Al4PAsSb2 (P1)

This crystal was built from Ga4PAsSb2 (Cm; itself made from In2AsSb by substitution) by rearranging the P and Sb atoms into a pattern of space group P1, then replacing Ga by Al.

PBE: plane-wave DFT (VASP), gave the structure
PET-OMat-S: machine-learned potential, relaxed for itself

Computing times, on virtual CPUs of a shared server
Method | k-points | One run
PBE (VASP) | 4×3×3 | 6.1 min on 1 CPU
PET-OMat-S | n/a | under 1 s on 1 CPU
One run is the wall time to compute the 16-atom cell from scratch, at fixed geometry with those k-points, plus any analysis of its bands, orbitals and charges, which differs between methods.

The formation energy's elemental references include orthorhombic P.

The crystal is triclinic (P1). Its primitive cell in fractional coordinates:
a, b, c = 7.245, 8.38, 8.381 Å; α, β, γ = 120.01°, 106.87°, 73.14°
P 0.3848 0.9329 0.066
P 0.8727 0.6945 0.3175
Sb 0.3731 0.4429 0.0669
Sb 0.8785 0.1855 0.3134
Sb 0.8734 0.1832 0.8096
Sb 0.873 0.6905 0.8122
Al 0.0311 0.9944 0.0071
Al 0.985 0.5153 0.0221
Al 0.5158 0.7633 0.2569
Al 0.4887 0.2364 0.2489
Al 0.0128 0.9772 0.4902
Al 0.003 0.5105 0.4891
Al 0.4779 0.244 0.7309
Al 0.4848 0.7586 0.7549
As 0.3759 0.9298 0.5558
As 0.3695 0.4411 0.5586

At 0 K, PET-OMat-S finds no imaginary vibration at the zone centre.

Property | PBE | PET-OMat-S
Band gap (eV) | 0.70 | n/a
Formation energy (eV/atom) | −0.312 | −0.308
Volume per atom (Å³) | 25.95 | 25.92
Bulk modulus (GPa) | n/a | 60
Harmonic-mean electron mass (m_e) | 0.153 | n/a
Harmonic-mean hole mass (m_e) | 0.22 | n/a

In PBE the gap is direct; the valence edge is mainly Sb p; the conduction edge is mainly Al s and As s.